Relaxed structures: Si3CGe2

Films of Si3CGe2 with (100) faces were cut to different thicknesses. Each has the bulk's composition, and bare surfaces. Indices refer to the conventional cell of the ordered crystal (Imm2). The in-plane lattice was held at the bulk's, and all atoms relaxed.

Si3CGe2 (Imm2), relaxed in PBEsol (GPAW):
{"group": "Imm2", "cell": {"a": 3.599, "b": 10.941, "c": 5.165}, "sites": [["C", "2a", 0, 0, 0.7509], ["Ge", "4d", 0, 0.3369, 0.7544], ["Si", "2b", 0, 0.5, 0.0627], ["Si", "4d", 0, 0.142, 0.9638]]}

Si3CGe2 (Imm2), relaxed in MS2 (GPAW):
{"group": "Imm2", "cell": {"a": 3.61, "b": 10.931, "c": 5.164}, "sites": [["C", "2a", 0, 0, 0.7532], ["Ge", "4d", 0, 0.3367, 0.7527], ["Si", "2b", 0, 0.5, 0.0601], ["Si", "4d", 0, 0.1424, 0.9656]]}

The (100) surface of Si3CGe2 (Imm2), 3.6 Å film, relaxed in PBEsol (GPAW):
12
Lattice="5.1651 0 0 0 10.941 0 0 0 14.7998" pbc="T T F"
Ge 3.658 1.995 5.966
Ge 3.658 8.946 5.966
Si 2.716 0 6.976
C 3.627 5.47 7.153
Si 0.272 1.639 7.45
Si 2.855 3.831 7.35
Si 2.855 7.11 7.35
Si 0.272 9.302 7.45
C 1.045 0 7.647
Si 0.133 5.47 7.823
Ge 1.075 3.475 8.833
Ge 1.075 7.466 8.833

The (100) surface of Si3CGe2 (Imm2), 5.4 Å film, relaxed in PBEsol (GPAW):
18
Lattice="5.1651 0 0 0 10.941 0 0 0 16.5996" pbc="T T F"
Ge 4.039 1.781 6.022
Ge 4.039 9.16 6.022
C 3.534 5.47 6.698
Si 2.966 3.773 6.918
Si 2.966 7.167 6.918
Si 2.62 0 6.974
C 1.198 0 8.3
Si 5.036 1.441 8.3
Ge 0.982 3.619 8.3
Si 4.544 5.47 8.3
Ge 0.982 7.322 8.3
Si 5.036 9.5 8.3
Si 2.62 0 9.626
Si 2.966 3.773 9.682
Si 2.966 7.167 9.682
C 3.534 5.47 9.902
Ge 4.039 1.781 10.578
Ge 4.039 9.16 10.578

The (100) surface of Si3CGe2 (Imm2), 7.2 Å film, relaxed in PBEsol (GPAW):
24
Lattice="5.1651 0 0 0 10.941 0 0 0 18.3994" pbc="T T F"
Ge 4.002 1.75 6.14
Ge 4.002 9.191 6.14
C 3.644 5.47 6.807
Si 2.944 3.817 6.877
Si 2.944 7.124 6.877
Si 2.627 0 7.117
Ge 1.085 3.648 8.242
Ge 1.085 7.293 8.242
Si 0.059 1.512 8.282
Si 4.733 5.47 8.279
Si 0.059 9.429 8.282
C 1.224 0 8.402
C 3.807 5.47 9.998
Si 2.151 0 10.12
Si 2.642 3.959 10.117
Si 2.642 6.982 10.117
Ge 3.667 1.822 10.157
Ge 3.667 9.119 10.157
Si 0.045 5.47 11.282
Si 0.362 1.654 11.522
Si 0.362 9.287 11.522
C 1.061 0 11.592
Ge 1.419 3.72 12.26
Ge 1.419 7.221 12.26

The (100) surface of Si3CGe2 (Imm2), 7.2 Å film, relaxed in MS2 (GPAW):
24
Lattice="5.1646 0 0 0 10.931 0 0 0 18.3994" pbc="T T F"
Ge 3.983 1.761 6.152
Ge 3.983 9.17 6.152
C 3.668 5.465 6.833
Si 2.933 3.83 6.875
Si 2.933 7.101 6.875
Si 2.594 0 7.078
Si 0.071 1.524 8.271
Ge 1.098 3.652 8.265
Si 4.752 5.465 8.304
Ge 1.098 7.279 8.265
Si 0.071 9.407 8.271
C 1.22 0 8.382
C 3.802 5.465 10.017
Si 2.17 0 10.095
Ge 3.681 1.814 10.135
Si 2.654 3.942 10.129
Si 2.654 6.989 10.129
Ge 3.681 9.117 10.135
Si 0.012 5.465 11.321
Si 0.351 1.636 11.524
Si 0.351 9.295 11.524
C 1.086 0 11.566
Ge 1.4 3.705 12.248
Ge 1.4 7.226 12.248
